Mg2NbO3 (P-3m1)

This crystal was built from Mg2VO3 (P-3m1) by replacing V by Nb.

How was it computed?
Structure relaxed by r2SCAN in the program VASP. Also run on that structure: RPA@r2SCAN (VASP). Relaxed separately: PBEsol (Quantum ESPRESSO) and the machine-learned potential PET-OMat-S.

Computing times, on virtual CPUs of a shared Intel Xeon server
Method | k-points | One run
r2SCAN (VASP) | 14×14×5 | not given
r2SCAN (GPAW) | 14×14×5 | 2.7 min on 8 CPUs
PBEsol (Quantum ESPRESSO) | 14×14×5 | not given
MN15-L (VASP) | 14×14×5 | not given
rSCAN (VASP) | 14×14×5 | not given
RPA@r2SCAN (VASP) | n/a | not given
PET-OMat-S | n/a | under 1 s on 1 CPU
PBEsol+DMFT (w2dynamics) | 22×22×8 | not given
One run is the wall time to compute the 6-atom cell from scratch, at fixed geometry with those k-points, plus any analysis of its bands, orbitals and charges, which differs between methods. The RPA's time for a cell covers about twenty starts of its program, on the primitive cell and several k-meshes, which count as one run. DMFT's k-points and times are for primitive cells, which can have fewer atoms, and one run covers its bands and all the iterations of its loop.

The RPA's numerical error is about 5 meV per atom in a crystal with a clear gap and 15 in one without, or at times three times that, so it doesn't resolve smaller differences. The density of states is a broadened average over interpolated bands, and can be 20% or more from the value at the Fermi level itself.

What does the calculation predict?
Formation energy (eV/atom): r2SCAN gives −2.649, PBEsol gives −2.437, RPA@r2SCAN gives −2.629
Volume per atom (Å³): r2SCAN gives 9.67, PBEsol gives 9.64, PET-OMat-S gives 10.07
Bulk modulus (GPa): PET-OMat-S gives 186
Density of states at E_F (states/eV per atom): r2SCAN gives 0.16, PBEsol gives 0.16

It has no band gap in r2SCAN, and the states at the Fermi level are mainly Nb d. Dynamical mean-field theory (PBEsol+DMFT in w2dynamics; U = 3.1 eV and J = 0.48 eV on Nb d; a static U of 8 eV on O p) describes the paramagnet at 600 K. Such results depend on U and J, and some true Mott insulators stay metals. The paramagnet is a Fermi liquid. It has a mass enhancement of 1.2 and no large unscreened d moment.

What is known of its stability?
At 0 K, PET-OMat-S finds no imaginary vibration in a supercell of 24 atoms.

Where are the atoms?
data_Mg2NbO3
_symmetry_space_group_name_H-M 'P-3m1'
_symmetry_Int_Tables_number 164
_cell_length_a 2.906
_cell_length_b 2.906
_cell_length_c 7.938
_cell_angle_alpha 90
_cell_angle_beta 90
_cell_angle_gamma 120
loop_
_atom_site_label
_atom_site_fract_x
_atom_site_fract_y
_atom_site_fract_z
O1 0 0 0.5
O2 0.6667 0.3333 0.1979
Mg1 0.3333 0.6667 0.3462
Nb1 0 0 0